Crystal record: Ho4Mn7Sn6 (Im-3m)

The starting structure is that of Dy4Rh7Ge6 (Im-3m), with Dy replaced by Ho, Rh replaced by Mn, and Ge replaced by Sn.

Method
VASP relaxed the atoms and the lattice in PBE, with PBE PAW potentials (Mn_pv, Sn_d, Ho_3), a 520 eV cutoff, Gaussian smearing of 0.1 eV and 4×4×4 k-points along the computed cell's own vectors. The spins are collinear and spin–orbit coupling is left out, so no moment has an orbital part. An atom's moment is the part within a sphere round it, so the atoms' moments needn't add up to the cell's. In a test, such moments on V to Ni lay typically 0.2 to 0.4 μB from measured ordered moments. In a test, a search of spin orders like the one below ended with antiparallel spins for three in four known antiferromagnets, and with parallel ones for seven in eight ferromagnets.

Computing times, on virtual CPUs of a shared server
Method | k-points | Work | Runs | Total CPU time
PBE (VASP) | 4×4×4 | 1 cell of 17 atoms, relaxed | 7 | 3.7 h
A total includes any relaxation, mostly from another method's geometry, and further runs for band edges, spin states, other properties or references, whose cells and meshes can differ.

The 4f electrons of Ho are frozen in the core, as in Ho³⁺, so no computed moment includes theirs. By Hund's rules the free ion has 10 μB, from spin and orbit together, and a crystal's field can lower that. The PBE formation energy is against the pure elements, each relaxed by the same method, and has no fitted corrections. In a test on known compounds, such values lay typically 0.05 eV per atom from measured enthalpies, and over 0.18 in one case of ten. It doesn't show whether the crystal is stable against other compounds.

Structure
The crystal is cubic, Im-3m (No. 229), with a = 8.837 Å. These and the sites are of the conventional cell, and the computed one has 17 atoms.

Element | Site | Position | Spin moment in PBE, without the 4f electrons of Ho (μB)
Mn | 12d | 0, 1/4, 1/2 | 3.00
Mn | 2a | 0, 0, 0 | −3.32
Sn | 12e | 0, 0, 0.3144 | −0.08
Ho | 8c | 1/4, 1/4, 1/4 | −0.25

Results
Net spin moment of the 17-atom cell, without the 4f electrons of Ho: PBE gives 13.23 μB
Formation energy: PBE gives −0.193 eV/atom
Volume: PBE gives 20.30 Å³ per atom

In PBE the state given has antiparallel spins that don't cancel, and no gap or one of under 0.1 eV. Its spins started with sizes of 4 μB on Mn. The crystal was first relaxed from a start with parallel spins, and two other patterns of signs were then tried at that geometry. The lower lay 18 meV per atom of Mn below the first state, so it was relaxed in its turn and is the one given. The first had parallel spins, with a net moment of 19.25 μB for this cell. An order that wasn't tried may lie lower. The relaxation kept the symmetry of the atoms and their starting spins. Any distortions of under 0.02 Å were then averaged out.